Relaxed structures: GaBNP

In GaBNP, every Ga atom was replaced by Al or In. Each began in the structure of GaBNP, and the atoms and the lattice relaxed within its symmetry.

InBNP (P3m1), held on the lattice of GaBNP, relaxed in PBEsol (VASP):
{"group": "P3m1", "cell": {"a": 3.179, "c": 5.35}, "sites": [["B", "1a", 0, 0, 0.4639], ["In", "1b", "1/3", "2/3", 0.0173], ["N", "1a", 0, 0, 0.1858], ["P", "1b", "1/3", "2/3", 0.583]]}
